Relaxed structures: GaAl2N3

In GaAl2N3, every N atom was replaced by P, As or Sb. Each began in the structure of GaAl2N3, and the atoms and the lattice relaxed within its symmetry.

GaAl2N3 (P-3m1), relaxed in r2SCAN (VASP):
{"group": "P-3m1", "cell": {"a": 2.898, "c": 14.223}, "sites": [["Al", "2c", 0, 0, 0.2452], ["Al", "2d", "1/3", "2/3", 0.0817], ["Ga", "2d", "1/3", "2/3", 0.5866], ["N", "1a", 0, 0, 0], ["N", "1b", 0, 0, 0.5], ["N", "2d", "1/3", "2/3", 0.3256], ["N", "2d", "1/3", "2/3", 0.8365]]}

GaAl2N3 (P-3m1), relaxed in vdW-DF2 (SIESTA):
{"group": "P-3m1", "cell": {"a": 2.993, "c": 14.697}, "sites": [["Al", "2c", 0, 0, 0.2444], ["Al", "2d", "1/3", "2/3", 0.0814], ["Ga", "2d", "1/3", "2/3", 0.5871], ["N", "1a", 0, 0, 0], ["N", "1b", 0, 0, 0.5], ["N", "2d", "1/3", "2/3", 0.3236], ["N", "2d", "1/3", "2/3", 0.8372]]}

GaAl2P3 (P-3m1), relaxed in PBE (VASP):
{"group": "P-3m1", "cell": {"a": 3.607, "c": 17.689}, "sites": [["Al", "2c", 0, 0, 0.2474], ["Al", "2d", "1/3", "2/3", 0.0823], ["Ga", "2d", "1/3", "2/3", 0.5846], ["P", "1a", 0, 0, 0], ["P", "1b", 0, 0, 0.5], ["P", "2d", "1/3", "2/3", 0.3285], ["P", "2d", "1/3", "2/3", 0.8355]]}

GaAl2P3 (P-3m1), relaxed in vdW-DF2 (SIESTA):
{"group": "P-3m1", "cell": {"a": 3.758, "c": 18.406}, "sites": [["Al", "2c", 0, 0, 0.249], ["Al", "2d", "1/3", "2/3", 0.0827], ["Ga", "2d", "1/3", "2/3", 0.583], ["P", "1a", 0, 0, 0], ["P", "1b", 0, 0, 0.5], ["P", "2d", "1/3", "2/3", 0.3213], ["P", "2d", "1/3", "2/3", 0.8392]]}

GaAl2As3 (P-3m1), relaxed in r2SCAN (VASP):
{"group": "P-3m1", "cell": {"a": 3.736, "c": 18.328}, "sites": [["Al", "2c", 0, 0, 0.2479], ["Al", "2d", "1/3", "2/3", 0.0825], ["As", "1a", 0, 0, 0], ["As", "1b", 0, 0, 0.5], ["As", "2d", "1/3", "2/3", 0.3293], ["As", "2d", "1/3", "2/3", 0.8351], ["Ga", "2d", "1/3", "2/3", 0.5843]]}

GaAl2As3 (P-3m1), relaxed in vdW-DF2 (SIESTA):
{"group": "P-3m1", "cell": {"a": 4.079, "c": 20.92}, "sites": [["Al", "2c", 0, 0, 0.2639], ["Al", "2d", "1/3", "2/3", 0.0869], ["As", "1a", 0, 0, 0], ["As", "1b", 0, 0, 0.5], ["As", "2d", "1/3", "2/3", 0.3034], ["As", "2d", "1/3", "2/3", 0.8602], ["Ga", "2d", "1/3", "2/3", 0.5704]]}

GaAl2Sb3 (P-3m1), unstable to distortion according to a learned potential, relaxed in PBE (VASP):
{"group": "P-3m1", "cell": {"a": 4.089, "c": 20.008}, "sites": [["Al", "2c", 0, 0, 0.2492], ["Al", "2d", "1/3", "2/3", 0.0827], ["Ga", "2d", "1/3", "2/3", 0.5833], ["Sb", "1a", 0, 0, 0], ["Sb", "1b", 0, 0, 0.5], ["Sb", "2d", "1/3", "2/3", 0.3301], ["Sb", "2d", "1/3", "2/3", 0.8342]]}

GaAl2Sb3 (P-3m1), unstable to distortion according to a learned potential, relaxed in vdW-DF2 (SIESTA):
{"group": "P-3m1", "cell": {"a": 4.429, "c": 22.103}, "sites": [["Al", "2c", 0, 0, 0.2648], ["Al", "2d", "1/3", "2/3", 0.0868], ["Ga", "2d", "1/3", "2/3", 0.5716], ["Sb", "1a", 0, 0, 0], ["Sb", "1b", 0, 0, 0.5], ["Sb", "2d", "1/3", "2/3", 0.3096], ["Sb", "2d", "1/3", "2/3", 0.8559]]}
